Relaxed structures: LuGaTe3

In LuGaTe3, a fraction x of the Lu atoms was replaced by Y. Every composition used one cell of 10 atoms with 2 of these sites, and the atoms and the lattice relaxed.

LuGaTe3 (Cmc21), relaxed in r2SCAN+D3(BJ)-ATM (our DFT code):
{"group": "Cmc2_1", "cell": {"a": 4.222, "b": 22.4, "c": 7.01}, "sites": [["Ga", "4a", 0, 0.3834, 0.9098], ["Lu", "4a", 0, 0.1656, 0.9935], ["Te", "4a", 0, 0.0601, 0.2637], ["Te", "4a", 0, 0.2763, 0.7436], ["Te", "4a", 0, 0.3969, 0.2757]]}

LuGaTe3 (Cmc21), relaxed in vdW-DF-cx (SIESTA):
{"group": "Cmc2_1", "cell": {"a": 4.226, "b": 22.146, "c": 7.003}, "sites": [["Ga", "4a", 0, 0.3825, 0.5901], ["Lu", "4a", 0, 0.1641, 0.5036], ["Te", "4a", 0, 0.0571, 0.2373], ["Te", "4a", 0, 0.2734, 0.7637], ["Te", "4a", 0, 0.4004, 0.2189]]}

YLuGa2Te6 (Cm), relaxed in rVV10 (our DFT code):
{"group": "Cm", "cell": {"a": 22.364, "b": 4.312, "c": 7.125, "beta": 90.13}, "sites": [["Ga", "2a", 0.1135, 0.5, 0.9086], ["Ga", "2a", 0.3864, 0, 0.4117], ["Lu", "2a", 0.3364, 0.5, 0.9933], ["Te", "2a", 0.0551, 0, 0.7624], ["Te", "2a", 0.0977, 0.5, 0.2755], ["Te", "2a", 0.2245, 0.5, 0.7469], ["Te", "2a", 0.2774, 0, 0.2388], ["Te", "2a", 0.4004, 0, 0.7802], ["Te", "2a", 0.4438, 0.5, 0.2633], ["Y", "2a", 0.1647, 0, 0.4921]]}

YLuGa2Te6 (Cm), relaxed in r2SCAN+D3(BJ)-ATM (our DFT code):
{"group": "Cm", "cell": {"a": 22.523, "b": 4.243, "c": 7.051, "beta": 90.14}, "sites": [["Ga", "2a", 0.1156, 0.5, 0.5897], ["Ga", "2a", 0.3843, 0, 0.0922], ["Lu", "2a", 0.1646, 0, 0.0067], ["Te", "2a", 0.0599, 0, 0.7348], ["Te", "2a", 0.1033, 0.5, 0.2248], ["Te", "2a", 0.2216, 0.5, 0.7582], ["Te", "2a", 0.2764, 0, 0.2485], ["Te", "2a", 0.399, 0, 0.7292], ["Te", "2a", 0.441, 0.5, 0.235], ["Y", "2a", 0.3342, 0.5, 0.5079]]}

YLuGa2Te6 (Cm), relaxed in HSE06+D3(BJ) (our DFT code):
{"group": "Cm", "cell": {"a": 21.774, "b": 4.179, "c": 6.94, "beta": 90.12}, "sites": [["Ga", "2a", 0.1135, 0.5, 0.9056], ["Ga", "2a", 0.3865, 0, 0.4089], ["Lu", "2a", 0.3377, 0.5, 0.9962], ["Te", "2a", 0.0534, 0, 0.7642], ["Te", "2a", 0.0967, 0.5, 0.2707], ["Te", "2a", 0.2245, 0.5, 0.7493], ["Te", "2a", 0.2771, 0, 0.2424], ["Te", "2a", 0.4016, 0, 0.7754], ["Te", "2a", 0.4456, 0.5, 0.2654], ["Y", "2a", 0.1632, 0, 0.4947]]}

YLuGa2Te6 (Cm), relaxed in vdW-DF-cx (SIESTA):
{"group": "Cm", "cell": {"a": 22.233, "b": 4.251, "c": 7.04, "beta": 90.07}, "sites": [["Ga", "2a", 0.1169, 0.5, 0.5895], ["Ga", "2a", 0.3831, 0, 0.0927], ["Lu", "2a", 0.1631, 0, 0.0033], ["Te", "2a", 0.0571, 0, 0.7353], ["Te", "2a", 0.0999, 0.5, 0.2192], ["Te", "2a", 0.2249, 0.5, 0.7653], ["Te", "2a", 0.2731, 0, 0.2582], ["Te", "2a", 0.4018, 0, 0.7241], ["Te", "2a", 0.444, 0.5, 0.2353], ["Y", "2a", 0.336, 0.5, 0.5043]]}

YGaTe3 (Cmc21), relaxed in r2SCAN+D3(BJ)-ATM (our DFT code):
{"group": "Cmc2_1", "cell": {"a": 4.263, "b": 22.65, "c": 7.091}, "sites": [["Ga", "4a", 0, 0.3854, 0.9082], ["Te", "4a", 0, 0.0587, 0.2663], ["Te", "4a", 0, 0.2785, 0.7499], ["Te", "4a", 0, 0.3987, 0.2702], ["Y", "4a", 0, 0.1647, 0.9919]]}
